Relaxed structures: Co2As2O7

One point defect at a time was put into Co2As2O7: As vacancy (site 1 of 2); F interstitial. The perfect cell has 33 atoms. Its lattice was held, and the atoms relaxed.

Co2As2O7 (P1), spin-polarized, not the ground state, relaxed in PBEsol:
33
Lattice="-3.5298 -3.6401 -5.0094 5.4921 -5.2391 0.0087 -5.4776 -1.6204 5.0043" pbc="T T T"
As -0.229 -6.706 -4.824
O 0.645 -7.833 -3.856
O -0.661 -5.671 -3.424
O -2.769 -3.795 -3.2
As -1.827 -4.958 -2.411
Co 1.333 -7.867 -1.927
O -2.757 -6.076 -1.55
O 2.076 -6.069 -1.546
O -5.498 -4.201 -1.365
O -0.665 -4.194 -1.361
O -4.838 -7.062 -0.603
O -0.005 -7.055 -0.599
O -0.664 -1.808 -0.603
O -2.449 -8.751 -0.395
O -3.107 -3.505 -0.399
O 1.726 -3.498 -0.395
Co -3.504 -10.469 -0.021
Co -4.163 -5.223 -0.025
Co 0.67 -5.215 -0.02
As -0.874 -8.319 0.185
As -1.533 -3.073 0.181
O -5.492 -4.208 1.144
O -0.659 -4.2 1.148
O -1.306 -7.284 1.585
O -1.965 -2.038 1.581
O -3.413 -5.408 1.809
O 1.42 -5.401 1.814
As -2.471 -6.571 2.597
As -3.13 -1.325 2.593
Co -4.803 -4.241 3.073
Co 0.03 -4.234 3.078
O -4.06 -2.443 3.455
O -1.31 -5.807 3.648

A neutral As vacancy (site 1 of 2) in Co2As2O7 (P1), 33-atom cell, spin-polarized, not the ground state, relaxed in PBEsol:
32
Lattice="-3.5298 -3.6401 -5.0094 5.4921 -5.2391 0.0087 -5.4776 -1.6204 5.0043" pbc="T T T"
O -0.616 -5.177 -3.941
O 0.58 -7.662 -3.679
O -2.856 -3.786 -3.235
As -1.746 -4.96 -2.659
O -2.353 -6.386 -2.07
Co 1.276 -7.843 -1.794
O -0.644 -4.252 -1.465
O -5.23 -4.344 -1.434
O 1.851 -6.177 -1.252
O -4.575 -7 -0.698
O -2.163 -8.832 -0.577
O -0.611 -1.918 -0.529
O -0.032 -7.026 -0.413
O -3.044 -3.749 -0.45
O 1.802 -3.507 -0.349
Co 0.844 -5.3 -0.161
As -5.524 -8.312 0.043
As -1.521 -3.225 0.195
Co -4.479 -5.189 0.267
As -1.213 -7.911 0.572
O -0.503 -4.358 1.04
O -5.706 -3.89 1.33
O -2.113 -6.955 1.527
O -2.088 -2.405 1.659
O 1.504 -5.557 1.788
O -3.877 -5.106 1.992
As -3.014 -1.372 2.694
Co 0.141 -4.423 2.955
Co -4.795 -4.3 3.162
O -4.039 -2.444 3.573
O -1.079 -5.738 3.833
Co 0.094 -6.818 4.863

A neutral F interstitial in Co2As2O7 (P1), 33-atom cell, spin-polarized, not the ground state, relaxed in PBEsol:
34
Lattice="-3.5298 -3.6401 -5.0094 5.4921 -5.2391 0.0087 -5.4776 -1.6204 5.0043" pbc="T T T"
As -0.253 -6.731 -4.887
O 0.642 -7.856 -3.888
O -0.671 -5.712 -3.446
O -2.789 -3.824 -3.225
As -1.84 -4.986 -2.434
Co 1.319 -7.845 -1.949
O -2.781 -6.131 -1.587
O 2.045 -6.002 -1.532
O -5.392 -4.244 -1.374
O -0.671 -4.248 -1.364
O -5.045 -7.059 -0.807
O -0.674 -1.85 -0.56
O -2.293 -8.872 -0.464
O 0.048 -7.099 -0.54
O -3.086 -3.576 -0.467
O 1.661 -3.51 -0.338
Co -4.106 -5.358 0.016
Co 0.702 -5.232 -0.016
As -1.578 -3.099 0.219
As -0.829 -8.331 0.3
F -3.445 -7.145 0.951
O -5.488 -4.308 1.178
O -0.656 -4.224 1.151
O -2.107 -2.06 1.551
O -1.145 -7.329 1.746
O 1.413 -5.384 1.861
O -3.259 -5.038 1.977
As -2.554 -6.55 2.456
As -3.138 -1.302 2.683
Co -0.018 -4.296 3.066
Co -4.805 -4.249 3.124
O -4.143 -2.417 3.492
O -1.365 -5.842 3.655
Co -0.029 -6.822 4.924
